Relaxed structures: Hf2ZrS6

A uniaxial stress strained Hf2ZrS6 along [1-100]. Positive strain is tensile. The atoms and the rest of the lattice relaxed, so that the only stress is the imposed one.

Hf2ZrS6 (P-3m1), relaxed in PBE+D3(BJ):
{"group": "P-3m1", "cell": {"a": 3.616, "c": 17.252}, "sites": [["Hf", "2c", 0, 0, 0.3331], ["S", "2d", "1/3", "2/3", 0.0851], ["S", "2d", "1/3", "2/3", 0.4172], ["S", "2d", "1/3", "2/3", 0.7511], ["Zr", "1a", 0, 0, 0]]}

Hf2ZrS6 (P-3m1), -0.75% uniaxial strain along [1-100], relaxed in PBE+D3(BJ):
{"group": "C2/m", "cell": {"a": 6.216, "b": 3.621, "c": 17.272, "beta": 90.15}, "sites": [["Hf", "4i", 0, 0, 0.3331], ["S", "4i", 0.1666, 0.5, 0.0853], ["S", "4i", 0.1666, 0.5, 0.7513], ["S", "4i", 0.1666, 0.5, 0.4174], ["Zr", "2a", 0, 0, 0]]}

Hf2ZrS6 (P-3m1), -0.75% uniaxial strain along [1-100], relaxed in r2SCAN+D3(BJ):
{"group": "C2/m", "cell": {"a": 6.263, "b": 3.649, "c": 17.619, "beta": 90.16}, "sites": [["Hf", "4i", 0, 0, 0.6667], ["S", "4i", 0.1666, 0.5, 0.0828], ["S", "4i", 0.1666, 0.5, 0.4147], ["S", "4i", 0.1667, 0.5, 0.7482], ["Zr", "2a", 0, 0, 0]]}

Hf2ZrS6 (P-3m1), +0.75% uniaxial strain along [1-100], relaxed in PBE+D3(BJ):
{"group": "C2/m", "cell": {"a": 6.31, "b": 3.611, "c": 17.231, "beta": 90.14}, "sites": [["Hf", "4i", 0, 0, 0.3331], ["S", "4i", 0.1668, 0.5, 0.2491], ["S", "4i", 0.1668, 0.5, 0.583], ["S", "4i", 0.1668, 0.5, 0.9151], ["Zr", "2a", 0, 0, 0]]}

Hf2ZrS6 (P-3m1), +0.75% uniaxial strain along [1-100], relaxed in r2SCAN+D3(BJ):
{"group": "C2/m", "cell": {"a": 6.358, "b": 3.639, "c": 17.573, "beta": 90.14}, "sites": [["Hf", "4i", 0, 0, 0.6667], ["S", "4i", 0.1667, 0.5, 0.2522], ["S", "4i", 0.1667, 0.5, 0.5856], ["S", "4i", 0.1668, 0.5, 0.9176], ["Zr", "2a", 0, 0, 0]]}

Hf2ZrS6 (P-3m1), +1.5% uniaxial strain along [1-100], relaxed in PBE+D3(BJ):
{"group": "C2/m", "cell": {"a": 6.357, "b": 3.607, "c": 17.209, "beta": 90.27}, "sites": [["Hf", "4i", 0, 0, 0.6669], ["S", "4i", 0.1668, 0.5, 0.2493], ["S", "4i", 0.1669, 0.5, 0.5832], ["S", "4i", 0.1669, 0.5, 0.9152], ["Zr", "2a", 0, 0, 0]]}

Hf2ZrS6 (P-3m1), +1.5% uniaxial strain along [1-100], relaxed in r2SCAN+D3(BJ):
{"group": "C2/m", "cell": {"a": 6.405, "b": 3.634, "c": 17.549, "beta": 90.26}, "sites": [["Hf", "4i", 0, 0, 0.6667], ["S", "4i", 0.1668, 0.5, 0.2524], ["S", "4i", 0.1668, 0.5, 0.5858], ["S", "4i", 0.1669, 0.5, 0.9178], ["Zr", "2a", 0, 0, 0]]}

Hf2ZrS6 (P-3m1), +1.5% uniaxial strain along [1-100], other dimensions held, relaxed in PBE+D3(BJ):
{"group": "C2/m", "cell": {"a": 6.357, "b": 3.616, "c": 17.252, "beta": 90.0}, "sites": [["Hf", "4i", 0.0001, 0, 0.667], ["S", "4i", 0.1676, 0.5, 0.2496], ["S", "4i", 0.1677, 0.5, 0.5835], ["S", "4i", 0.1678, 0.5, 0.9155], ["Zr", "2a", 0, 0, 0]]}

Hf2ZrS6 (P-3m1), +1.5% uniaxial strain along [1-100], other dimensions held, relaxed in r2SCAN+D3(BJ):
{"group": "C2/m", "cell": {"a": 6.405, "b": 3.643, "c": 17.597, "beta": 90.0}, "sites": [["Hf", "4i", 0.0001, 0, 0.6667], ["S", "4i", 0.1675, 0.5, 0.2527], ["S", "4i", 0.1677, 0.5, 0.9181], ["S", "4i", 0.1677, 0.5, 0.5862], ["Zr", "2a", 0, 0, 0]]}
